Monoclinic Au4Ag3Cd2 from first principles

This crystal was built from Au4Ag3In2 (C2/m) by replacing In by Cd.

We optimised the atoms and lattice with plane-wave r2SCAN in our DFT code, keeping the symmetry. For comparison we relaxed it with PBEsol (our DFT code) and the machine-learned potential SevenNet-l3i5.

Computing times, on virtual CPUs of a shared AMD EPYC server
Method | k-points | One run
r2SCAN (our DFT code) | 9×9×4 | 2.1 min on 1 CPU
PBEsol (our DFT code) | 9×9×4 | 86 s on 1 CPU
r2SCAN+rVV10 (VASP) | 9×9×4 | not given
HSE06 (our DFT code) | 9×9×4 | 68 s on 12 CPUs
SevenNet-l3i5 | n/a | under 1 s on 1 CPU
One run is the wall time to compute the 9-atom cell from scratch, at fixed geometry with those k-points, plus any analysis of its bands, orbitals and charges, which differs between methods.

The density of states is a broadened average over interpolated bands, and can be 20% or more from the value at the Fermi level itself.

The crystal is monoclinic (C2/m). Its primitive cell in extended XYZ format, in Å:
9
Lattice="4.5995 -2.1014 -0.0161 4.5995 2.1014 -0.0161 -2.651 0 8.3386" pbc="T T T"
Ag 0 0 0
Ag 1.903 0 3.71
Ag 4.645 0 4.596
Cd 0.991 0 6.467
Cd 5.557 0 1.839
Au -0.864 0 2.783
Au 7.412 0 5.523
Au 2.774 0 0.919
Au 3.774 0 7.387

At 0 K, PBEsol finds no imaginary vibration at the zone centre.

Property | Method and value
Formation energy (eV/atom) | r2SCAN gives −0.148, PBEsol gives −0.133, SevenNet-l3i5 gives −0.134
Volume per atom (Å³) | r2SCAN gives 17.89, PBEsol gives 17.32, SevenNet-l3i5 gives 18.68
Bulk modulus (GPa) | r2SCAN gives 117, PBEsol gives 132, SevenNet-l3i5 gives 100
Density of states within 0.4 eV of E_F (states/eV per atom) | r2SCAN gives 0.24, PBEsol gives 0.25
Shear modulus (GPa) | r2SCAN gives 30, PBEsol gives 36, SevenNet-l3i5 gives 11
Debye temperature from elasticity (K) | r2SCAN gives 190, PBEsol gives 208, SevenNet-l3i5 gives 118

It has no band gap in r2SCAN. It has none in HSE06 either. With 11×11×5 k-points in place of 9×9×4, r2SCAN gives a density of states within 0.4 eV of E_F of 0.26 states/eV per atom.